Relaxed structures from a DFT study of La on Mo's site in MoS2 (R3m)

They can include metastable forms and reference structures, such as a clean host or a free molecule. Learned potentials proposed many of the starting structures, and made any amorphous part.

A periodic cell (LaMo15S32, charge -1), relaxed in r2SCAN+rVV10:
48
Lattice="6.3508 -3.6667 -6.1949 0 7.3333 -6.1949 6.3508 3.6667 6.1949" pbc="T T T"
S 6.354 -1.523 -7.806
S 4.754 0.993 -7.766
S 7.954 0.993 -7.765
S 3.231 3.62 -7.771
S 9.476 3.62 -7.771
S 6.353 3.664 -7.782
S 1.847 6.272 -7.825
S 10.863 6.272 -7.827
Mo 4.758 -0.779 -6.191
Mo 7.951 -0.779 -6.19
Mo 3.188 1.84 -6.197
Mo 9.521 1.839 -6.197
Mo 6.355 1.874 -6.197
Mo 1.69 4.507 -6.206
Mo 11.019 4.507 -6.208
Mo 4.802 4.567 -6.207
Mo 7.909 4.567 -6.208
La 0.004 7.319 -6.186
Mo 3.304 7.276 -6.199
Mo 9.406 7.277 -6.202
S 6.354 -1.515 -4.566
S 4.753 1.003 -4.619
S 7.956 1.004 -4.619
S 3.236 3.627 -4.632
S 9.473 3.627 -4.632
S 6.355 3.675 -4.63
S 1.865 6.266 -4.569
S 10.844 6.266 -4.571
S 4.844 6.394 -4.635
S 7.867 6.394 -4.635
S 4.836 -0.934 -1.577
S 7.872 -0.935 -1.579
S 6.353 1.847 -1.55
S 7.936 4.579 -1.55
S 3.158 1.829 -1.525
S 9.548 1.83 -1.527
S 4.771 4.579 -1.549
S 6.354 7.343 -1.539
Mo 6.356 -0.006 -0.009
Mo 4.758 2.745 0.005
Mo 7.95 2.746 0.004
Mo 6.355 5.504 0.002
S 3.157 1.82 1.525
S 9.55 1.82 1.523
S 6.354 7.356 1.516
S 6.355 1.838 1.555
S 4.771 4.583 1.559
S 7.937 4.583 1.558

A periodic cell (LaMo15S32, charge -1, atomic moments summing to 1.6 μB), relaxed in r2SCAN+rVV10:
48
Lattice="6.3508 -3.6667 -6.1949 0 7.3333 -6.1949 6.3508 3.6667 6.1949" pbc="T T T"
La 6.356 3.623 -12.341
S 6.354 -1.573 -7.817
S 4.758 0.971 -7.766
S 7.949 0.972 -7.766
S 3.245 3.626 -7.78
S 9.463 3.627 -7.781
S 6.353 3.66 -7.78
S 1.851 6.281 -7.835
S 10.859 6.282 -7.835
Mo 4.751 -0.806 -6.195
Mo 7.958 -0.805 -6.195
Mo 3.19 1.843 -6.202
Mo 9.52 1.844 -6.203
Mo 6.355 1.863 -6.201
Mo 1.734 4.512 -6.2
Mo 10.976 4.512 -6.201
Mo 4.803 4.568 -6.205
Mo 7.907 4.568 -6.205
Mo 3.314 7.296 -6.2
Mo 6.355 7.321 -6.205
Mo 9.398 7.296 -6.201
S 4.754 0.982 -4.629
S 7.954 0.983 -4.629
S 3.253 3.619 -4.621
S 9.456 3.619 -4.621
S 6.355 3.665 -4.63
S 4.845 6.397 -4.629
S 7.865 6.397 -4.63
S 6.354 -1.534 -4.549
S 1.897 6.257 -4.535
S 10.813 6.258 -4.536
S 4.832 -0.935 -1.579
S 7.876 -0.934 -1.579
S 6.353 1.845 -1.555
S 4.775 4.594 -1.555
S 7.932 4.594 -1.555
S 3.167 1.831 -1.537
S 9.539 1.831 -1.537
S 6.354 7.392 -1.526
Mo 4.762 2.756 -0.004
Mo 7.946 2.757 -0.004
Mo 6.354 5.524 -0.004
S 3.167 1.827 1.524
S 6.354 1.842 1.545
S 9.54 1.827 1.524
S 4.775 4.594 1.549
S 7.934 4.594 1.549
S 6.354 7.398 1.51

A periodic cell (LaMo15S32, charge +1), relaxed in r2SCAN+rVV10:
48
Lattice="6.3508 -3.6667 -6.1949 0 7.3333 -6.1949 6.3508 3.6667 6.1949" pbc="T T T"
La 6.355 3.563 -11.659
S 6.353 3.64 -7.886
S 6.351 -1.796 -7.566
S 1.671 6.366 -7.629
S 11.033 6.367 -7.628
Mo 6.352 1.852 -6.274
Mo 4.806 4.569 -6.299
Mo 7.903 4.571 -6.299
Mo 7.958 -0.822 -6.15
Mo 1.776 4.508 -6.22
Mo 10.929 4.509 -6.219
Mo 3.335 7.306 -6.172
Mo 9.37 7.309 -6.171
Mo 4.746 -0.82 -6.149
S 4.742 1.037 -4.67
S 7.963 1.037 -4.673
S 3.305 3.59 -4.679
S 9.399 3.589 -4.68
S 6.353 3.669 -4.73
S 4.921 6.378 -4.694
S 7.784 6.378 -4.692
S 6.352 -1.343 -4.428
S 2.155 6.141 -4.44
S 10.552 6.142 -4.441
S 3.134 7.303 -1.656
S 9.57 7.302 -1.654
S 4.774 -0.904 -1.644
S 7.932 -0.904 -1.644
S 6.351 1.877 -1.611
S 1.597 4.564 -1.6
S 4.788 4.593 -1.607
S 7.914 4.593 -1.606
S 11.104 4.564 -1.599
S 3.142 1.82 -1.531
S 9.561 1.821 -1.53
S 6.351 7.431 -1.543
Mo 6.356 -0.005 -0.104
Mo 3.18 5.507 -0.072
Mo 9.524 5.507 -0.07
Mo 4.758 2.769 -0.034
Mo 7.945 2.768 -0.033
Mo 6.352 5.545 -0.05
S 6.351 1.831 1.484
S 4.779 4.617 1.505
S 7.924 4.617 1.506
S 6.352 7.467 1.491
S 3.214 1.837 1.557
S 9.489 1.839 1.56

A periodic cell (LaMo15S32, charge +1, atomic moments summing to 1.7 μB), relaxed in r2SCAN+rVV10:
48
Lattice="6.3508 -3.6667 -6.1949 0 7.3333 -6.1949 6.3508 3.6667 6.1949" pbc="T T T"
La 6.353 3.653 -11.665
S 6.351 3.663 -7.879
S 6.352 -1.741 -7.605
S 1.649 6.385 -7.622
S 11.056 6.385 -7.622
Mo 6.353 1.869 -6.283
Mo 4.797 4.573 -6.288
Mo 7.909 4.573 -6.288
Mo 4.754 -0.765 -6.173
Mo 7.952 -0.765 -6.173
Mo 1.702 4.499 -6.181
Mo 11.003 4.498 -6.183
Mo 3.313 7.264 -6.188
Mo 9.391 7.263 -6.19
S 4.737 1.063 -4.678
S 7.968 1.063 -4.679
S 3.282 3.585 -4.682
S 9.423 3.585 -4.683
S 6.353 3.673 -4.726
S 4.9 6.379 -4.682
S 7.805 6.379 -4.682
S 6.352 -1.26 -4.428
S 2.092 6.131 -4.433
S 10.612 6.131 -4.435
S 4.779 -0.91 -1.635
S 7.924 -0.91 -1.635
S 6.351 1.863 -1.619
S 1.597 4.599 -1.625
S 4.787 4.569 -1.613
S 7.917 4.569 -1.613
S 11.106 4.599 -1.624
S 3.174 7.322 -1.63
S 9.529 7.322 -1.629
S 3.123 1.811 -1.532
S 9.58 1.811 -1.532
S 6.352 7.383 -1.538
Mo 6.353 0.009 -0.089
Mo 3.182 5.499 -0.08
Mo 9.523 5.499 -0.078
Mo 4.76 2.746 -0.041
Mo 7.945 2.746 -0.04
Mo 6.353 5.505 -0.042
S 3.168 1.825 1.533
S 6.352 1.833 1.501
S 9.536 1.825 1.532
S 4.767 4.581 1.504
S 7.937 4.581 1.504
S 6.351 7.343 1.533

A periodic cell (LaMo15S32, atomic moments summing to 0.9 μB), relaxed in r2SCAN+rVV10:
48
Lattice="6.3508 -3.6667 -6.1949 0 7.3333 -6.1949 6.3508 3.6667 6.1949" pbc="T T T"
La 6.353 3.603 -12.108
S 6.351 3.658 -7.816
S 1.786 6.314 -7.756
S 10.918 6.314 -7.758
S 6.352 -1.636 -7.723
Mo 4.754 -0.793 -6.18
Mo 7.952 -0.793 -6.18
Mo 6.353 1.865 -6.228
Mo 1.73 4.505 -6.199
Mo 10.975 4.504 -6.201
Mo 4.8 4.568 -6.237
Mo 7.906 4.569 -6.238
Mo 3.325 7.286 -6.189
Mo 9.379 7.285 -6.191
S 6.353 3.669 -4.666
S 4.877 6.386 -4.651
S 7.829 6.386 -4.651
S 4.747 1.016 -4.643
S 7.959 1.016 -4.644
S 3.267 3.608 -4.639
S 9.437 3.608 -4.64
S 6.352 -1.446 -4.515
S 1.986 6.216 -4.504
S 10.718 6.216 -4.506
S 4.815 -0.926 -1.601
S 7.887 -0.927 -1.603
S 6.351 1.856 -1.573
S 1.598 4.625 -1.587
S 4.778 4.588 -1.572
S 7.926 4.588 -1.572
S 11.105 4.625 -1.586
S 3.127 7.298 -1.608
S 9.576 7.298 -1.607
S 3.152 1.822 -1.53
S 9.552 1.822 -1.531
S 6.352 7.391 -1.533
Mo 6.353 -0.006 -0.042
Mo 4.755 2.753 -0.012
Mo 7.95 2.754 -0.013
Mo 3.171 5.51 -0.031
Mo 6.353 5.522 -0.016
Mo 9.535 5.509 -0.03
S 3.174 1.827 1.534
S 6.352 1.839 1.526
S 9.53 1.827 1.532
S 4.771 4.596 1.534
S 7.933 4.595 1.534
S 6.351 7.392 1.515

A periodic cell (LaMo15S32, charge -2, atomic moments summing to 0.8 μB), relaxed in r2SCAN+rVV10:
48
Lattice="6.3508 -3.6667 -6.1949 0 7.3333 -6.1949 6.3508 3.6667 6.1949" pbc="T T T"
La 6.355 3.659 -12.365
S 6.354 -1.544 -7.832
S 4.757 0.982 -7.767
S 7.95 0.983 -7.767
S 3.225 3.632 -7.769
S 9.482 3.632 -7.77
S 6.353 3.666 -7.779
S 1.832 6.283 -7.837
S 10.877 6.283 -7.838
S 4.826 6.399 -7.768
S 7.883 6.399 -7.768
Mo 4.754 -0.794 -6.196
Mo 7.954 -0.793 -6.195
Mo 3.193 1.843 -6.201
Mo 9.517 1.843 -6.201
Mo 6.355 1.87 -6.2
Mo 1.681 4.51 -6.201
Mo 11.028 4.511 -6.202
Mo 4.799 4.568 -6.204
Mo 7.911 4.568 -6.204
Mo 3.294 7.285 -6.198
Mo 6.355 7.321 -6.203
Mo 9.417 7.286 -6.199
S 4.755 0.991 -4.625
S 7.954 0.992 -4.626
S 3.231 3.629 -4.63
S 9.478 3.629 -4.631
S 6.355 3.671 -4.631
S 4.836 6.395 -4.633
S 7.875 6.396 -4.633
S 6.354 -1.521 -4.542
S 1.859 6.269 -4.544
S 10.851 6.269 -4.545
S 6.353 1.841 -1.553
S 4.77 4.583 -1.553
S 7.937 4.583 -1.553
S 3.162 1.828 -1.529
S 9.544 1.828 -1.53
S 6.354 7.348 -1.536
Mo 4.761 2.747 0
Mo 7.947 2.747 -0.001
Mo 6.355 5.505 -0.001
S 3.159 1.823 1.521
S 9.548 1.823 1.52
S 6.354 7.355 1.518
S 6.354 1.837 1.551
S 4.769 4.584 1.553
S 7.939 4.584 1.553

A periodic cell (LaMo15S32, charge -3), relaxed in r2SCAN+rVV10:
48
Lattice="6.3508 -3.6667 -6.1949 0 7.3333 -6.1949 6.3508 3.6667 6.1949" pbc="T T T"
La 6.347 3.651 -12.339
S 6.349 -1.598 -7.848
S 3.216 3.623 -7.766
S 6.349 3.65 -7.776
S 9.482 3.624 -7.766
S 1.809 6.276 -7.84
S 10.889 6.277 -7.84
S 4.809 6.382 -7.761
S 7.89 6.382 -7.76
Mo 4.742 -0.826 -6.196
Mo 7.958 -0.825 -6.196
Mo 3.192 1.825 -6.204
Mo 6.35 1.846 -6.203
Mo 9.508 1.825 -6.204
Mo 1.673 4.494 -6.194
Mo 4.792 4.55 -6.2
Mo 7.909 4.55 -6.2
Mo 11.027 4.494 -6.193
Mo 3.278 7.279 -6.192
Mo 6.351 7.297 -6.2
Mo 9.423 7.28 -6.191
S 4.754 0.96 -4.63
S 7.945 0.961 -4.63
S 3.225 3.609 -4.629
S 6.35 3.647 -4.63
S 9.474 3.609 -4.628
S 4.823 6.379 -4.63
S 7.877 6.379 -4.629
S 6.35 -1.542 -4.514
S 1.85 6.251 -4.515
S 10.851 6.252 -4.516
S 6.349 1.818 -1.555
S 1.589 4.617 -1.574
S 4.764 4.567 -1.556
S 7.934 4.568 -1.556
S 11.109 4.616 -1.574
S 3.16 1.809 -1.531
S 9.537 1.809 -1.531
S 6.348 7.337 -1.53
Mo 4.759 2.73 -0.003
Mo 7.94 2.731 -0.003
Mo 6.35 5.489 -0.003
S 3.158 1.809 1.521
S 9.54 1.81 1.521
S 4.762 4.567 1.548
S 7.937 4.567 1.548
S 6.35 7.336 1.521
S 6.349 1.819 1.551

A periodic cell (LaMo31S64, atomic moments summing to 0.9 μB), relaxed in r2SCAN+rVV10:
96
Lattice="-12.7017 0 0 -6.3508 -11 0 -6.3508 -3.6667 12.3898" pbc="T T T"
Mo -7.938 -8.104 0.005
Mo -4.743 -8.117 0.009
Mo -3.325 -0.05 0.003
Mo -9.399 -0.03 0.002
La -19.078 -11.023 0.251
S -15.873 -9.157 1.534
S -9.509 -9.168 1.528
S -12.696 -9.15 1.535
S -14.28 -6.399 1.538
S -11.12 -6.403 1.541
S -4.739 -6.316 1.546
S -9.451 -3.716 1.55
S -6.354 -3.657 1.548
S -12.703 -3.616 1.518
S -7.843 -0.931 1.541
S -4.869 -0.939 1.549
S -7.956 -6.312 1.552
S -3.257 -3.726 1.552
S -6.342 -8.769 1.695
S -10.752 -1.095 1.693
S -1.974 -1.119 1.704
S -19.054 -10.996 4.629
S -15.872 -10.994 4.634
S -12.702 -10.996 4.63
S -9.533 -10.994 4.636
S -17.462 -8.239 4.634
S -14.292 -8.245 4.624
S -11.112 -8.246 4.625
S -7.942 -8.24 4.635
S -15.878 -5.494 4.631
S -12.703 -5.492 4.628
S -9.526 -5.494 4.631
S -6.351 -5.494 4.635
S -14.292 -2.75 4.636
S -11.113 -2.75 4.636
S -7.939 -2.745 4.635
S -4.762 -2.745 4.635
Mo -19.054 -12.829 6.185
Mo -15.877 -12.829 6.187
Mo -12.702 -12.827 6.188
Mo -9.528 -12.828 6.189
Mo -17.466 -10.077 6.182
Mo -14.29 -10.078 6.183
Mo -11.115 -10.078 6.184
Mo -7.94 -10.077 6.184
Mo -15.877 -7.328 6.184
Mo -12.702 -7.329 6.176
Mo -9.528 -7.329 6.184
Mo -6.352 -7.326 6.186
Mo -14.291 -4.579 6.187
Mo -11.115 -4.579 6.186
Mo -7.94 -4.579 6.189
Mo -4.763 -4.579 6.189
S -19.052 -10.994 7.735
S -15.878 -10.992 7.74
S -12.702 -10.99 7.738
S -9.527 -10.992 7.742
S -17.464 -8.245 7.74
S -14.287 -8.245 7.73
S -11.117 -8.245 7.732
S -7.94 -8.245 7.741
S -15.874 -5.499 7.739
S -12.702 -5.501 7.733
S -9.531 -5.5 7.738
S -6.351 -5.495 7.746
S -14.289 -2.747 7.743
S -11.115 -2.747 7.742
S -7.938 -2.745 7.745
S -4.764 -2.745 7.746
S -19.047 -12.801 10.817
S -12.699 -12.624 10.839
S -20.622 -10.073 10.816
S -17.477 -10.076 10.815
S -14.297 -10.02 10.802
S -11.102 -10.027 10.808
S -15.825 -7.363 10.793
S -9.581 -7.366 10.791
S -12.705 -7.329 10.779
S -17.279 -4.672 10.826
S -8.143 -4.686 10.814
S -14.237 -4.587 10.8
S -11.173 -4.595 10.792
S -22.244 -12.83 10.857
S -15.845 -12.84 10.864
S -19.054 -7.28 10.859
Mo -20.642 -11.902 12.377
Mo -17.455 -11.902 12.378
Mo -15.877 -9.155 12.363
Mo -9.527 -9.153 12.36
Mo -19.049 -9.142 12.376
Mo -12.7 -9.118 12.363
Mo -17.336 -6.475 12.383
Mo -8.076 -6.494 12.385
Mo -14.252 -6.426 12.359
Mo -11.155 -6.43 12.36
Mo -12.7 -3.657 12.356

A periodic cell (LaMo31S64, charge -1), relaxed in r2SCAN+rVV10:
96
Lattice="-12.7017 0 0 -6.3508 -11 0 -6.3508 -3.6667 12.3898" pbc="T T T"
La -19.053 -10.988 0.031
S -15.893 -9.168 1.52
S -12.703 -9.153 1.545
S -9.514 -9.167 1.52
S -14.285 -6.412 1.545
S -11.119 -6.412 1.545
S -12.702 -3.644 1.519
S -6.351 -8.833 1.634
S -7.955 -6.329 1.559
S -4.746 -6.328 1.56
S -9.467 -3.712 1.558
S -6.351 -3.658 1.567
S -3.234 -3.712 1.558
S -10.832 -1.072 1.633
S -1.87 -1.072 1.636
S -7.861 -0.934 1.558
S -4.839 -0.934 1.557
S -19.053 -10.994 4.62
S -15.876 -10.996 4.623
S -12.702 -10.996 4.621
S -9.528 -10.996 4.624
S -17.466 -8.241 4.623
S -14.293 -8.246 4.614
S -11.111 -8.245 4.614
S -7.939 -8.241 4.624
S -15.879 -5.492 4.622
S -12.702 -5.49 4.615
S -9.525 -5.492 4.622
S -6.351 -5.494 4.629
S -14.292 -2.744 4.625
S -11.112 -2.745 4.624
S -7.94 -2.744 4.629
S -4.763 -2.743 4.629
Mo -15.878 -12.827 6.181
Mo -12.702 -12.826 6.182
Mo -9.526 -12.827 6.181
Mo -17.464 -10.076 6.176
Mo -14.289 -10.076 6.174
Mo -11.116 -10.076 6.174
Mo -7.94 -10.076 6.176
Mo -15.876 -7.327 6.174
Mo -12.702 -7.327 6.165
Mo -9.528 -7.327 6.174
Mo -6.351 -7.328 6.18
Mo -14.289 -4.579 6.174
Mo -11.115 -4.579 6.174
Mo -7.94 -4.577 6.182
Mo -4.762 -4.578 6.182
Mo -12.702 -1.829 6.177
S -19.053 -10.993 7.729
S -15.876 -10.991 7.734
S -12.702 -10.986 7.729
S -9.529 -10.991 7.734
S -17.462 -8.243 7.733
S -14.287 -8.242 7.723
S -11.118 -8.242 7.723
S -7.942 -8.243 7.734
S -15.871 -5.497 7.729
S -12.702 -5.498 7.724
S -9.533 -5.497 7.73
S -6.351 -5.494 7.738
S -14.289 -2.747 7.734
S -11.115 -2.747 7.734
S -7.94 -2.743 7.739
S -4.764 -2.743 7.738
S -19.053 -12.817 10.827
S -12.702 -12.531 10.769
S -20.634 -10.08 10.827
S -17.472 -10.08 10.827
S -14.303 -10.003 10.812
S -11.101 -10.002 10.812
S -15.821 -7.374 10.811
S -9.582 -7.373 10.811
S -12.701 -7.326 10.802
S -17.211 -4.722 10.767
S -8.193 -4.722 10.765
S -14.219 -4.601 10.811
S -11.183 -4.6 10.812
S -22.244 -12.834 10.857
S -15.863 -12.833 10.857
S -19.053 -7.311 10.855
Mo -20.645 -11.912 12.382
Mo -17.461 -11.912 12.382
Mo -14.303 -11.778 12.384
Mo -11.102 -11.776 12.384
Mo -19.053 -9.155 12.382
Mo -15.87 -9.155 12.378
Mo -9.533 -9.155 12.378
Mo -12.701 -9.117 12.379
Mo -17.359 -6.488 12.383
Mo -8.043 -6.487 12.383
Mo -14.254 -6.429 12.378
Mo -11.149 -6.429 12.378
Mo -15.756 -3.714 12.383
Mo -12.702 -3.666 12.377
Mo -9.646 -3.711 12.383

A periodic cell (LaMo31S64, charge -2, atomic moments summing to 0.8 μB), relaxed in r2SCAN+rVV10:
96
Lattice="-12.7017 0 0 -6.3508 -11 0 -6.3508 -3.6667 12.3898" pbc="T T T"
La -19.055 -10.998 0.037
Mo -7.959 -8.121 -0.001
Mo -4.746 -8.118 -0.001
S -15.889 -9.169 1.524
S -12.703 -9.157 1.547
S -9.517 -9.168 1.525
S -14.287 -6.413 1.547
S -11.118 -6.413 1.548
S -12.702 -3.649 1.524
S -7.953 -6.338 1.563
S -4.748 -6.336 1.561
S -9.473 -3.706 1.561
S -6.352 -3.66 1.569
S -3.229 -3.707 1.559
S -7.868 -0.934 1.559
S -4.833 -0.933 1.559
S -6.35 -8.844 1.656
S -10.84 -1.067 1.655
S -1.86 -1.067 1.656
S -19.053 -10.992 4.624
S -15.877 -10.994 4.625
S -12.702 -10.995 4.62
S -9.526 -10.994 4.625
S -17.466 -8.242 4.625
S -14.293 -8.245 4.612
S -11.111 -8.245 4.612
S -7.938 -8.242 4.625
S -15.879 -5.491 4.619
S -12.702 -5.489 4.612
S -9.525 -5.492 4.62
S -6.351 -5.493 4.628
S -14.29 -2.742 4.625
S -11.113 -2.742 4.626
S -7.939 -2.743 4.628
S -4.763 -2.743 4.628
Mo -19.054 -12.825 6.18
Mo -15.876 -12.827 6.181
Mo -12.702 -12.824 6.182
Mo -9.529 -12.827 6.181
Mo -17.466 -10.076 6.179
Mo -14.29 -10.075 6.172
Mo -11.114 -10.075 6.172
Mo -7.94 -10.076 6.18
Mo -15.877 -7.326 6.172
Mo -12.702 -7.326 6.162
Mo -9.528 -7.327 6.173
Mo -6.352 -7.324 6.181
Mo -14.289 -4.576 6.173
Mo -11.116 -4.576 6.173
Mo -7.941 -4.577 6.182
Mo -4.762 -4.577 6.182
S -19.053 -10.992 7.737
S -15.874 -10.99 7.735
S -12.702 -10.983 7.727
S -9.53 -10.99 7.736
S -17.461 -8.241 7.735
S -14.286 -8.241 7.721
S -11.119 -8.241 7.722
S -7.943 -8.241 7.736
S -15.869 -5.498 7.728
S -12.702 -5.498 7.722
S -9.536 -5.498 7.728
S -6.351 -5.492 7.742
S -14.29 -2.747 7.737
S -11.115 -2.747 7.736
S -7.937 -2.744 7.742
S -4.765 -2.744 7.742
S -19.053 -12.821 10.83
S -12.701 -12.546 10.757
S -20.636 -10.081 10.831
S -17.469 -10.081 10.83
S -14.299 -10.012 10.815
S -11.102 -10.011 10.817
S -15.827 -7.368 10.814
S -9.575 -7.368 10.817
S -12.702 -7.328 10.806
S -17.223 -4.715 10.754
S -8.178 -4.715 10.753
S -14.226 -4.6 10.815
S -11.174 -4.6 10.816
S -22.242 -12.835 10.86
S -15.864 -12.834 10.86
S -19.053 -7.315 10.858
Mo -20.644 -11.912 12.384
Mo -17.464 -11.912 12.385
Mo -19.054 -9.159 12.384
Mo -15.867 -9.153 12.381
Mo -9.537 -9.153 12.381
Mo -12.702 -9.122 12.382
Mo -17.371 -6.488 12.386
Mo -8.033 -6.489 12.387
Mo -14.257 -6.428 12.381
Mo -11.148 -6.429 12.381
Mo -15.761 -3.708 12.386
Mo -12.702 -3.672 12.38
Mo -9.643 -3.705 12.387

A periodic cell (LaMo31S64, charge -3), relaxed in r2SCAN+rVV10:
96
Lattice="-12.7017 0 0 -6.3508 -11 0 -6.3508 -3.6667 12.3898" pbc="T T T"
Mo -7.961 -8.133 0.003
Mo -4.741 -8.132 0.003
Mo -11.027 -2.821 0.003
Mo -1.676 -2.822 0.004
Mo -9.418 -0.034 0.003
Mo -3.284 -0.034 0.004
La -19.055 -10.994 0.051
S -15.886 -9.168 1.529
S -12.702 -9.163 1.55
S -9.517 -9.169 1.528
S -14.289 -6.414 1.55
S -11.115 -6.413 1.549
S -12.702 -3.653 1.528
S -7.949 -6.349 1.565
S -4.751 -6.349 1.564
S -9.476 -3.703 1.565
S -6.352 -3.664 1.568
S -3.226 -3.706 1.564
S -7.878 -0.936 1.565
S -4.825 -0.936 1.564
S -6.35 -8.856 1.687
S -10.85 -1.065 1.686
S -1.851 -1.065 1.685
S -19.052 -10.995 4.622
S -15.877 -10.996 4.625
S -12.701 -10.996 4.619
S -9.526 -10.995 4.624
S -17.464 -8.245 4.625
S -14.292 -8.248 4.613
S -11.111 -8.248 4.613
S -7.939 -8.245 4.625
S -15.878 -5.495 4.619
S -12.702 -5.494 4.613
S -9.525 -5.496 4.62
S -6.351 -5.496 4.627
S -14.289 -2.746 4.624
S -11.114 -2.746 4.625
S -7.939 -2.745 4.626
S -4.763 -2.746 4.626
Mo -12.703 -12.827 6.181
Mo -17.465 -10.079 6.181
Mo -14.29 -10.078 6.173
Mo -11.115 -10.078 6.174
Mo -7.939 -10.079 6.181
Mo -15.876 -7.328 6.174
Mo -12.702 -7.329 6.166
Mo -9.528 -7.329 6.174
Mo -6.352 -7.327 6.18
Mo -14.289 -4.58 6.173
Mo -11.116 -4.579 6.173
Mo -7.941 -4.579 6.181
Mo -4.761 -4.58 6.181
Mo -12.702 -1.828 6.18
Mo -9.526 -1.83 6.18
Mo -3.177 -1.83 6.18
S -19.053 -10.996 7.738
S -15.874 -10.994 7.737
S -12.702 -10.987 7.728
S -9.53 -10.995 7.737
S -17.462 -8.243 7.737
S -14.286 -8.244 7.725
S -11.118 -8.244 7.725
S -7.942 -8.244 7.737
S -15.869 -5.5 7.729
S -12.702 -5.5 7.725
S -9.535 -5.5 7.728
S -6.351 -5.493 7.742
S -14.29 -2.749 7.737
S -11.114 -2.749 7.737
S -7.937 -2.746 7.742
S -4.765 -2.746 7.742
S -12.699 -12.568 10.739
S -17.239 -4.708 10.74
S -8.162 -4.709 10.742
S -19.052 -12.827 10.834
S -20.638 -10.081 10.834
S -17.467 -10.082 10.833
S -14.295 -10.025 10.817
S -11.105 -10.025 10.818
S -15.833 -7.361 10.817
S -9.569 -7.363 10.819
S -12.702 -7.33 10.812
S -14.238 -4.6 10.819
S -11.165 -4.601 10.82
S -22.239 -12.837 10.865
S -15.864 -12.838 10.865
S -19.052 -7.315 10.865
Mo -20.64 -11.913 12.388
Mo -17.465 -11.913 12.388
Mo -19.053 -9.163 12.388
Mo -15.861 -9.153 12.383
Mo -9.542 -9.154 12.383
Mo -12.702 -9.13 12.384
Mo -14.261 -6.429 12.384
Mo -11.144 -6.43 12.385
Mo -12.703 -3.681 12.384

A periodic cell (LaMo15S32, charge +1, net moment 2 μB), relaxed in HSE06:
48
Lattice="6.3508 -3.6667 -6.1949 0 7.3333 -6.1949 6.3508 3.6667 6.1949" pbc="T T T"
La 6.353 3.653 -11.689
S 6.352 3.664 -7.856
S 6.351 -1.718 -7.588
S 1.67 6.376 -7.601
S 11.035 6.376 -7.602
Mo 6.352 1.872 -6.281
Mo 4.799 4.571 -6.285
Mo 7.906 4.572 -6.285
Mo 4.751 -0.751 -6.175
Mo 7.955 -0.753 -6.175
Mo 1.712 4.489 -6.18
Mo 10.993 4.489 -6.181
Mo 3.33 7.262 -6.186
Mo 9.373 7.26 -6.188
S 4.736 1.069 -4.694
S 7.969 1.069 -4.695
S 3.289 3.58 -4.696
S 9.417 3.579 -4.696
S 6.353 3.672 -4.737
S 4.909 6.374 -4.696
S 7.796 6.374 -4.696
S 6.352 -1.237 -4.456
S 2.118 6.12 -4.458
S 10.587 6.121 -4.46
S 4.788 -0.916 -1.619
S 7.915 -0.916 -1.62
S 6.352 1.863 -1.599
S 1.599 4.609 -1.612
S 4.788 4.568 -1.593
S 7.915 4.568 -1.593
S 11.104 4.61 -1.611
S 3.166 7.318 -1.615
S 9.537 7.318 -1.614
S 3.127 1.811 -1.509
S 9.577 1.811 -1.509
S 6.352 7.381 -1.513
Mo 6.352 0.01 -0.086
Mo 3.182 5.5 -0.079
Mo 9.522 5.5 -0.078
Mo 4.765 2.748 -0.039
Mo 7.94 2.748 -0.039
Mo 6.352 5.501 -0.039
S 3.172 1.828 1.511
S 6.352 1.831 1.485
S 9.533 1.827 1.51
S 4.765 4.581 1.485
S 7.939 4.581 1.486
S 6.352 7.339 1.513

A periodic cell (LaMo15S32, net moment 1 μB), relaxed in HSE06:
48
Lattice="6.3508 -3.6667 -6.1949 0 7.3333 -6.1949 6.3508 3.6667 6.1949" pbc="T T T"
La 6.344 3.634 -12.117
S 4.758 0.97 -7.768
S 3.231 3.627 -7.783
S 9.472 3.626 -7.785
S 6.351 3.659 -7.796
S 6.352 -1.606 -7.72
S 1.801 6.303 -7.743
S 10.898 6.298 -7.745
Mo 4.751 -0.771 -6.184
Mo 7.957 -0.775 -6.182
Mo 6.355 1.869 -6.227
Mo 1.734 4.494 -6.198
Mo 10.969 4.487 -6.198
Mo 4.803 4.566 -6.234
Mo 7.901 4.566 -6.235
Mo 3.326 7.284 -6.19
Mo 9.367 7.277 -6.192
S 4.749 1.025 -4.658
S 7.961 1.025 -4.659
S 3.271 3.603 -4.657
S 9.432 3.6 -4.657
S 6.352 3.669 -4.678
S 4.878 6.384 -4.668
S 7.824 6.382 -4.663
S 6.354 -1.403 -4.526
S 2.004 6.201 -4.519
S 10.692 6.194 -4.521
S 4.82 -0.93 -1.582
S 7.881 -0.933 -1.588
S 6.353 1.855 -1.558
S 1.6 4.634 -1.573
S 4.781 4.585 -1.557
S 7.928 4.585 -1.555
S 3.155 1.825 -1.509
S 9.553 1.822 -1.508
S 6.35 7.382 -1.509
Mo 6.355 -0.002 -0.04
Mo 4.765 2.758 -0.013
Mo 7.942 2.757 -0.013
Mo 3.177 5.505 -0.031
Mo 6.355 5.513 -0.014
Mo 9.532 5.504 -0.03
S 3.176 1.83 1.51
S 6.354 1.837 1.514
S 9.534 1.826 1.508
S 4.772 4.593 1.519
S 7.936 4.591 1.519
S 6.349 7.379 1.496
